Trigonal SiNb2N3 from first principles

This crystal was built from TiNb2N3 (P-3m1; itself made from NbN by substitution) by replacing Ti by Si.

How was it computed?
Structure relaxed by PBE in the program GPAW. Relaxed separately: the machine-learned potential MACE-MPA-0.

Computing times, on virtual CPUs of a shared server
Method | k-points | One run
PBE (GPAW) | 15×15×5 | 2.2 min on 4 CPUs
r2SCAN (VASP) | 15×15×5 | not given
MACE-MPA-0 | n/a | under 1 s on 1 CPU
One run is the wall time to compute the 6-atom cell from scratch, at fixed geometry with those k-points, plus any analysis of its bands, orbitals and charges, which differs between methods.

The density of states is a broadened average over interpolated bands, and can be 20% or more from the value at the Fermi level itself. A review of the runs doubts the density of states, as the k-mesh, or the interpolation on it, may be too coarse. A review of the runs doubts the density of states, as the average over energy may be far from the value at the Fermi level itself, and can even change the other way.

Where are the atoms?
The crystal is trigonal (P-3m1). Its primitive cell in POSCAR format:
SiNb2N3
1.0
2.8586 0 0
-1.4293 2.4757 0
0 0 8.3052
N Si Nb
3 1 2
Direct
0.3333 0.6667 0.8767
0 0 0.5
0.6667 0.3333 0.1233
0 0 0
0.6667 0.3333 0.6713
0.3333 0.6667 0.3287

What does the calculation predict?
Formation energy (eV/atom): PBE gives −0.673, MACE-MPA-0 gives −0.707
Volume per atom (Å³): PBE gives 9.80, MACE-MPA-0 gives 10.12
Bulk modulus (GPa): MACE-MPA-0 gives 290
Density of states at E_F (states/eV per atom): PBE gives 0.42

It has no band gap in PBE, and the states at the Fermi level are mainly Nb d.

What is known of its stability?
At 0 K, MACE-MPA-0 finds no imaginary vibration in a supercell of 24 atoms.